Computed properties of Cs2RbKS2 (P-4m2)

Cs2RbKS2 was modelled from Rb3KS2 (P-4m2) by replacing 66.7% of the Rb by Cs in an ordered pattern.

How was it computed?
The geometry is from r2SCAN (our DFT code, 500 eV cutoff) under symmetry constraints. Single-point runs followed with the hybrid HSE06 (VASP). Values from PBEsol (VASP) and SCAN+rVV10 (VASP) follow a separate relaxation.

Computing times, on virtual CPUs of a shared AMD EPYC server
Method | k-points | One run
r2SCAN (our DFT code) | 5×5×3 | 21 s on 1 CPU
PBEsol (VASP) | 5×5×3 | not given
SCAN+rVV10 (VASP) | 5×5×3 | not given
HSE06 (VASP) | 3×3×2 | not given
One run is the wall time to compute the 6-atom cell from scratch, at fixed geometry with those k-points, plus any analysis of its bands, orbitals and charges, which differs between methods.

The formation energy's elemental references include the S8 molecule. SCAN+rVV10 is the meta-GGA SCAN with nonlocal correlation for dispersion forces. SCAN+rVV10 typically makes a semiconductor's gap 0.8 eV too narrow.

Where are the atoms?
The crystal is tetragonal, P-4m2 (No. 115), with a = 5.597 Å, c = 7.915 Å. Its sites are S 2g (0, 1/2, 0.255); K 1d (0, 0, 1/2); Cs 1a (0, 0, 0), 1c (1/2, 1/2, 1/2); Rb 1b (1/2, 1/2, 0).

What does the calculation predict?
Property | r2SCAN | HSE06 | PBEsol | SCAN+rVV10
Band gap (eV) | 2.28 | 2.84 | 1.95 | 2.17
Formation energy (eV/atom) | −1.220 | n/a | −1.037 | −1.244
Volume per atom (Å³) | 41.33 | n/a | 39.61 | 40.31
Mean static permittivity | 6.7 | n/a | 7.1 | n/a
Bulk modulus (GPa) | n/a | n/a | 17 | n/a
Harmonic-mean electron mass (m_e) | 0.366 | n/a | 0.343 | 0.358
Harmonic-mean hole mass (m_e) | n/a | n/a | n/a | 2.27
Long-wavelength refractive index | 1.77 | n/a | 1.86 | n/a

In r2SCAN the valence edge is mainly S p.

What is known of its stability?
At 0 K, r2SCAN finds no imaginary vibration at the zone centre. Its r2SCAN energy of mixing from Rb3KS2 and Cs3KS2 in the P-4m2 structure is +11 meV/atom.